Relaxed structures: In5Al2As4Sb3

One point defect at a time was put into In5Al2As4Sb3: Al vacancy (next to 3 As and 1 Sb); As-on-Sb antisite (next to 4 In); Sb vacancy (next to 1 Al and 3 In). The perfect cell has 28 atoms. Its lattice was held, and the atoms relaxed.

In5Al2As4Sb3 (Cm), relaxed in r2SCAN:
{"group": "Cm", "cell": {"a": 31.27, "b": 4.371, "c": 6.162, "beta": 101.14}, "sites": [["Al", "2a", 0.0693, 0, 0.8095], ["Al", "2a", 0.1336, 0.5, 0.4062], ["As", "2a", 0.0056, 0, 0.991], ["As", "2a", 0.0702, 0.5, 0.5926], ["As", "2a", 0.2865, 0, 0.2818], ["As", "2a", 0.4337, 0, 0.4227], ["In", "2a", 0.0041, 0.5, 0.2403], ["In", "2a", 0.2135, 0, 0.9837], ["In", "2a", 0.284, 0.5, 0.5195], ["In", "2a", 0.3598, 0, 0.1262], ["In", "2a", 0.4357, 0.5, 0.6697], ["Sb", "2a", 0.1358, 0, 0.1573], ["Sb", "2a", 0.2083, 0.5, 0.7005], ["Sb", "2a", 0.3597, 0.5, 0.8492]]}

In5Al2As4Sb3 (started in Cm), relaxed in PBEsol (doubtful: it relaxed to a cell whose proportions differ from the given one's by over 8%):
28
Lattice="-1.2044 -4.3564 6.0206 1.2044 -4.3564 -6.0206 15.5683 2.1782 0.0428" pbc="T T T"
Sb 5.249 -4.356 -5.066
Al 4.869 -2.178 -3.567
In 9.419 -2.178 -2.864
As 2.665 -6.534 -2.448
As 2.665 -2.178 -2.448
In 13.971 -2.178 -1.951
Sb 6.844 -2.179 -1.787
Al 2.39 -4.356 -1.149
Sb 11.385 -2.178 -0.879
In 6.672 -4.357 -0.074
In 6.672 -0.001 -0.074
As 0.185 -4.356 -0.049
In 11.053 -4.357 0.796
In 11.053 0 0.796
Sb 4.044 -4.356 0.955
In -0.163 -6.535 1.442
In -0.163 -2.178 1.442
As 8.586 -4.356 1.724
As 8.586 0 1.724
Al 3.664 -2.178 2.453
As 12.995 -4.356 2.584
As 12.995 0 2.584
In 8.215 -2.178 3.157
In 12.766 -2.178 4.07
Sb 5.64 -2.179 4.234
Al 1.186 -4.356 4.872
Sb 10.181 -2.178 5.141
As -1.019 -4.356 5.971

In5Al2As4Sb3 (started in Cm), relaxed in r2SCAN+SOC:
28
Lattice="-1.2083 -4.3698 6.0417 1.2083 -4.3698 -6.0417 15.6317 2.1849 0.0455" pbc="T T T"
Sb 5.265 -4.37 -5.08
Al 4.896 -2.185 -3.576
In 9.46 -2.185 -2.877
As 2.687 -6.554 -2.456
As 2.687 -2.185 -2.456
In 14.022 -2.185 -1.956
Sb 6.875 -2.185 -1.79
Al 2.396 -4.37 -1.145
Sb 11.429 -2.185 -0.878
As 0.185 -4.37 -0.054
In 6.696 -4.37 -0.079
In 6.696 -0.001 -0.079
In 11.096 -4.37 0.796
In 11.096 0 0.796
Sb 4.056 -4.37 0.962
In -0.163 -6.555 1.452
In -0.163 -2.185 1.452
As 8.618 -4.369 1.728
As 8.618 0 1.728
Al 3.688 -2.185 2.466
As 13.048 -4.369 2.593
As 13.048 0 2.593
In 8.252 -2.185 3.165
In 12.813 -2.185 4.086
Sb 5.667 -2.185 4.251
Al 1.187 -4.37 4.896
Sb 10.221 -2.185 5.164
As -1.023 -4.37 5.988

A neutral Al vacancy (next to 3 As and 1 Sb) in In5Al2As4Sb3 (Cm), 28-atom cell, relaxed in r2SCAN:
27
Lattice="-1.2086 -4.3714 6.0425 1.2086 -4.3714 -6.0425 15.6352 2.1857 0.0456" pbc="T T T"
Sb 5.224 -4.371 -5.042
Al 4.772 -2.114 -3.633
In 9.545 -2.153 -2.865
As 2.708 -6.534 -2.306
As 2.717 -2.187 -2.32
In 14.34 -2.173 -1.897
Sb 6.858 -2.093 -1.897
Sb 11.607 -2.177 -0.867
In 6.419 -4.376 -0.301
As 0.238 -0.004 0.037
In 6.648 -0.002 -0.03
As 0.584 -4.371 0.095
Sb 3.492 -4.367 0.612
In 11.051 -4.37 0.806
In 11.146 -0.005 0.849
In -0.067 -6.538 1.56
As 8.462 -4.376 1.581
In -0.051 -2.208 1.568
As 8.636 -0.001 1.734
Al 3.531 -2.254 2.406
As 13.07 -4.354 2.606
As 13.118 -0.015 2.646
In 8.239 -2.221 3.14
Sb 5.596 -2.288 4.136
In 12.881 -2.194 4.176
Al 1.216 -4.363 4.853
Sb 10.22 -2.201 5.156

A neutral Al vacancy (next to 3 As and 1 Sb) in In5Al2As4Sb3 (Cm), 28-atom cell, relaxed in PBEsol (doubtful: it relaxed to a cell whose proportions differ from the given one's by over 8%):
27
Lattice="-1.2044 -4.3564 6.0206 1.2044 -4.3564 -6.0206 15.5683 2.1782 0.0428" pbc="T T T"
Sb 5.211 -4.355 -5.015
In 9.499 -2.144 -2.852
As 2.706 -6.472 -2.261
As 2.715 -2.217 -2.275
In 14.27 -2.164 -1.88
Sb 6.816 -2.081 -1.906
Sb 11.552 -2.173 -0.866
In 6.387 -4.363 -0.308
In 6.624 -0.002 -0.034
As 0.572 -4.359 0.093
As 0.257 -0.005 0.055
Sb 3.449 -4.349 0.514
In 11 -4.356 0.81
In 11.104 -0.006 0.85
In -0.059 -6.517 1.571
As 8.417 -4.362 1.569
In -0.041 -2.203 1.577
As 8.602 0 1.73
Al 3.537 -6.433 2.37
Al 3.504 -2.274 2.368
As 13.014 -4.336 2.601
As 13.066 -0.016 2.645
In 8.202 -2.215 3.128
Sb 5.562 -2.287 4.105
In 12.836 -2.187 4.175
Al 1.231 -4.347 4.828
Sb 10.18 -2.193 5.138

A neutral As-on-Sb antisite (next to 4 In) in In5Al2As4Sb3 (Cm), 28-atom cell, relaxed in r2SCAN:
28
Lattice="-1.2086 -4.3714 6.0425 1.2086 -4.3714 -6.0425 15.6352 2.1857 0.0456" pbc="T T T"
Sb 5.277 -4.371 -5.072
Al 4.934 -2.187 -3.551
In 9.598 -2.185 -2.811
As 2.673 -6.556 -2.452
As 2.701 -2.186 -2.448
In 13.886 -2.186 -1.944
Sb 6.956 -2.185 -1.777
Al 2.355 -4.372 -1.137
As 11.437 -2.186 -0.873
As 0.114 -4.371 -0.069
In 6.701 -4.376 -0.063
In 6.719 0.004 -0.061
In 11.114 -4.284 0.706
In 11.114 -0.089 0.706
Sb 4.041 -4.372 0.966
In -0.176 -6.561 1.467
In -0.191 -2.182 1.462
As 8.657 -4.374 1.729
As 8.665 0.003 1.734
Al 3.683 -2.184 2.477
As 13.011 -4.372 2.581
As 13.004 0.002 2.581
In 8.262 -2.186 3.155
In 12.809 -2.186 4.076
Sb 5.673 -2.187 4.255
Al 1.186 -4.371 4.908
Sb 10.221 -2.186 5.163
As -1.032 -4.372 5.99

A neutral As-on-Sb antisite (next to 4 In) in In5Al2As4Sb3 (Cm), 28-atom cell, relaxed in PBEsol (doubtful: it relaxed to a cell whose proportions differ from the given one's by over 8%):
28
Lattice="-1.2044 -4.3564 6.0206 1.2044 -4.3564 -6.0206 15.5683 2.1782 0.0428" pbc="T T T"
Sb 5.26 -4.355 -5.059
Al 4.907 -2.179 -3.538
In 9.56 -2.177 -2.798
As 2.651 -6.533 -2.445
As 2.68 -2.179 -2.441
In 13.829 -2.178 -1.942
Sb 6.928 -2.178 -1.775
Al 2.344 -4.357 -1.14
As 11.39 -2.178 -0.872
As 0.11 -4.356 -0.066
In 6.674 -4.361 -0.055
In 6.693 0.003 -0.053
In 11.07 -4.267 0.703
In 11.071 -0.09 0.702
Sb 4.028 -4.358 0.958
In -0.178 -6.537 1.457
In -0.193 -2.176 1.451
As 8.623 -4.36 1.723
As 8.631 0.004 1.729
Al 3.659 -2.177 2.465
As 12.956 -4.358 2.571
As 12.948 0.002 2.571
In 8.228 -2.179 3.147
In 12.758 -2.178 4.058
Sb 5.648 -2.179 4.236
Al 1.181 -4.356 4.882
Sb 10.179 -2.178 5.144
As -1.03 -4.357 5.973

A neutral Sb vacancy (next to 1 Al and 3 In) in In5Al2As4Sb3 (Cm), 28-atom cell, relaxed in r2SCAN:
27
Lattice="-1.2086 -4.3714 6.0425 1.2086 -4.3714 -6.0425 15.6352 2.1857 0.0456" pbc="T T T"
As 9.706 -4.247 -4.209
As 14.236 -4.356 -3.397
As 2.716 -6.566 -2.47
As 2.803 -2.211 -2.473
In 9 -2.129 -2.526
In 13.937 -2.188 -1.878
Al 2.43 -4.406 -1.135
Sb 11.295 -2.168 -0.772
In 6.946 -4.051 -0.354
In 7.02 -0.318 -0.372
As 0.235 -0.019 -0.054
As 0.195 -4.369 -0.038
In 11.031 -4.403 0.898
Sb 4.232 -4.312 0.879
Sb 4.278 -0.108 0.851
In 11.008 0.056 0.914
In -0.166 -6.575 1.458
In -0.182 -2.183 1.478
As 8.512 -4.44 1.807
Al 3.55 -6.594 2.071
Al 3.735 -2.196 2.469
As 13.05 -4.385 2.65
In 8.243 -2.164 3.126
In 12.795 -2.183 4.133
Sb 5.68 -2.181 4.291
Al 1.254 -4.368 4.896
Sb 10.187 -2.181 5.2

A neutral Sb vacancy (next to 1 Al and 3 In) in In5Al2As4Sb3 (Cm), 28-atom cell, relaxed in PBEsol (doubtful: it relaxed to a cell whose proportions differ from the given one's by over 8%):
27
Lattice="-1.2044 -4.3564 6.0206 1.2044 -4.3564 -6.0206 15.5683 2.1782 0.0428" pbc="T T T"
As 9.659 -4.235 -4.204
As 14.171 -4.345 -3.389
In 8.875 -2.113 -2.557
As 2.7 -6.545 -2.456
As 2.817 -2.207 -2.457
In 13.859 -2.181 -1.873
Sb 6.859 -6.526 -1.713
Al 2.422 -4.393 -1.128
Sb 11.205 -2.159 -0.823
In 6.905 -3.989 -0.358
In 6.982 -0.352 -0.378
As 0.186 -4.356 -0.036
As 0.24 -0.021 -0.045
Sb 4.282 -0.123 0.849
In 10.992 -4.369 0.894
Sb 4.227 -4.291 0.877
In 10.957 0.043 0.904
In -0.14 -6.553 1.463
In -0.181 -2.179 1.474
As 8.476 -4.414 1.787
Al 3.6 -6.577 2.091
Al 3.727 -2.192 2.473
As 13.004 -4.369 2.639
In 8.198 -2.156 3.116
In 12.744 -2.177 4.123
Al 1.261 -4.358 4.88
Sb 10.142 -2.17 5.178

A neutral Sb vacancy (next to 1 Al and 3 In) in In5Al2As4Sb3 (Cm), 28-atom cell, relaxed in r2SCAN+SOC:
27
Lattice="-1.2083 -4.3698 6.0417 1.2083 -4.3698 -6.0417 15.6317 2.1849 0.0455" pbc="T T T"
As 9.703 -4.244 -4.205
As 14.232 -4.355 -3.397
As 2.717 -6.562 -2.473
As 2.803 -2.207 -2.475
In 8.988 -2.135 -2.512
In 13.933 -2.186 -1.878
Al 2.431 -4.403 -1.137
Sb 11.291 -2.168 -0.769
In 6.955 -4.053 -0.359
In 7.022 -0.315 -0.372
As 0.234 -0.017 -0.054
As 0.195 -4.366 -0.039
Sb 4.279 -0.105 0.849
In 11.024 -4.405 0.901
Sb 4.237 -4.309 0.874
In 11.003 0.057 0.916
In -0.167 -6.571 1.458
In -0.183 -2.181 1.477
As 8.506 -4.446 1.812
Al 3.556 -6.589 2.072
Al 3.737 -2.194 2.465
As 13.046 -4.383 2.648
In 8.24 -2.166 3.124
In 12.791 -2.182 4.133
Sb 5.678 -2.182 4.289
Al 1.254 -4.365 4.894
Sb 10.183 -2.181 5.199
